Magnetic moments of MnCu2O3 (Pmmn)

The starting structure is that of MgCu2O3 (Pmmn), with Mg replaced by Mn.

Method
VASP relaxed the atoms and the lattice in PBE+U, with PBE PAW potentials (O, Mn_pv, Cu), a 520 eV cutoff, Gaussian smearing of 0.05 eV, U = 3.9 eV on Mn d and 7×6×1 k-points along the computed cell's own vectors. r2SCAN was run once at that geometry, with no U, from the same starting spins. The spins are collinear and spin–orbit coupling is left out, so no moment has an orbital part. An atom's moment is the part within a sphere round it, so the atoms' moments needn't add up to the cell's. In a test, such moments on V to Ni lay typically 0.2 to 0.4 μB from measured ordered moments. In a test, a search of spin orders like the one below ended with antiparallel spins for three in four known antiferromagnets, and with parallel ones for seven in eight ferromagnets.

Computing times, on virtual CPUs of a shared Intel Xeon server
Method | k-points | Work | Runs | Total CPU time
PBE+U (VASP) | 7×6×1 | 1 cell of 24 atoms, relaxed | 12 | 4.7 h
r2SCAN (VASP) | 7×6×1 | 1 cell of 24 atoms, fixed geometry | 1 | 74 min
A total includes any relaxation, mostly from another method's geometry, and further runs for band edges, spin states, other properties or references, whose cells and meshes can differ.

In a metal, r2SCAN tends to overstate moments. The PBE+U formation energy is against the pure elements, each relaxed by the same method but with no U on Mn. It includes the fitted corrections of Wang et al. (2021) that the Materials Project uses: −0.687 eV for each O and −1.668 eV for each Mn. In a test on known compounds, such values lay typically 0.05 eV per atom from measured enthalpies, and over 0.18 in one case of ten. It doesn't show whether the crystal is stable against other compounds.

Structure
The crystal is orthorhombic (Pmmn). Its 24-atom cell in extended XYZ format, in Å:
24
Lattice="0 0 3.4119 4.0925 0 0 0 19.3176 0" pbc="T T T"
O 2.046 3.305 0.355
O 2.046 6.353 0.355
O 0 1.524 3.056
O 2.046 0 1.815
O 0 4.829 1.597
O 0 8.135 3.056
O 2.046 12.964 0.355
O 2.046 16.012 0.355
O 0 11.183 3.056
O 2.046 9.659 1.815
O 0 14.488 1.597
O 0 17.793 3.056
Mn 2.046 4.829 2.123
Mn 0 0 1.289
Mn 2.046 14.488 2.123
Mn 0 9.659 1.289
Cu 2.046 8.077 2.894
Cu 2.046 1.582 2.894
Cu 0 6.411 0.518
Cu 0 3.247 0.518
Cu 2.046 17.736 2.894
Cu 2.046 11.241 2.894
Cu 0 16.07 0.518
Cu 0 12.906 0.518

Spin moments in μB, in the same order of atoms:
PBE+U: 0.03 0.02 0.03 0.00 0.00 −0.02 −0.03 −0.02 −0.03 0.00 0.00 0.02 4.57 4.57 −4.57 −4.57 0.02 0.05 −0.02 0.05 −0.02 −0.05 0.02 −0.05
r2SCAN: 0.05 0.03 0.05 0.02 0.02 −0.03 −0.05 −0.03 −0.05 −0.02 −0.02 0.03 4.42 4.42 −4.42 −4.42 0.05 0.09 −0.05 0.09 −0.05 −0.09 0.05 −0.09

Results
Net spin moment of the 24-atom cell: PBE+U gives 0.00 μB, r2SCAN gives 0.00 μB
Formation energy: PBE+U gives −1.253 eV/atom
Volume: PBE+U gives 11.24 Å³ per atom

In PBE+U the state given has antiparallel spins that cancel, and no gap or one of under 0.1 eV. Its spins started with sizes of 5 μB on Mn. The cell was doubled to hold this order. The crystal was first relaxed from a start with parallel spins, and two other patterns of signs were then tried at that geometry. The lower lay 7 meV per atom of Mn below the first state, so it was relaxed in its turn and is the one given. The first had parallel spins, with a net moment of 19.95 μB for this cell. So small a difference leaves the true order open. The relaxation kept the symmetry of the atoms and their starting spins. Any distortions of under 0.02 Å were then averaged out.